Crystal record: Ba2CN2Br2 (C2/m)

The starting structure is a calculated one, made by putting other elements into a structure from the Materials Project or the Crystallography Open Database and relaxing it with the learned potential PET-OMat.

The geometry is from HSE06 (our DFT code, 420 eV cutoff) under symmetry constraints. Values from r2SCAN (our DFT code) and r2SCAN+SOC (our DFT code) follow a separate relaxation.

Computing times, on virtual CPUs of a shared AMD EPYC server
Method | k-points | One run
HSE06 (our DFT code) | 6×6×3 | 43 s on 2 CPUs
HSE06 (VASP) | 3×3×2 | not given
r2SCAN (our DFT code) | 6×6×3 | 37 s on 1 CPU
r2SCAN+SOC (our DFT code) | 6×6×3 | 65 s on 1 CPU
TASK (VASP) | 6×6×3 | not given
HSEsol (our DFT code) | 3×3×2 | 32 s on 1 CPU
One run is the wall time to compute the 7-atom cell from scratch, at fixed geometry with those k-points, plus any analysis of its bands, orbitals and charges, which differs between methods. Semilocal runs correct the energies, forces and stresses of HSE06 (VASP) and HSEsol (our DFT code) for a coarse k-mesh, and a single run's time leaves them out.

The formation energy's elemental references include the Br2 molecule and diamond-cubic C.

The crystal is monoclinic (C2/m). Its primitive cell in POSCAR format:
Ba2CN2Br2
1.0
5.1516 -2.3318 -0.0049
5.1516 2.3318 -0.0049
-0.8547 0 7.858
C N Br Ba
1 2 2 2
Direct
0 0 0
0.1108 0.1108 0.9561
0.8892 0.8892 0.0439
0.366 0.366 0.6483
0.634 0.634 0.3517
0.3222 0.3222 0.214
0.6778 0.6778 0.786

Ba has 4 Br at 3.28 to 3.41 and 3 N at 2.82 Å.

Band gap (eV): HSE06 gives 4.98, r2SCAN gives 4.31, r2SCAN+SOC gives 4.31
Formation energy (eV/atom): HSE06 gives −1.584, r2SCAN gives −1.726, r2SCAN+SOC gives −1.725
Volume per atom (Å³): HSE06 gives 26.97, r2SCAN gives 26.83, r2SCAN+SOC gives 26.83
Harmonic-mean electron mass (m_e): r2SCAN gives 0.445, r2SCAN+SOC gives 0.445

In HSE06 the gap is indirect; the conduction edge is mainly Br s, Ba s and N s. TASK in the program VASP disagrees on the harmonic-mean electron mass, giving 1.591 m_e.

At 0 K, PBEsol in our DFT code finds no imaginary vibration at the zone centre.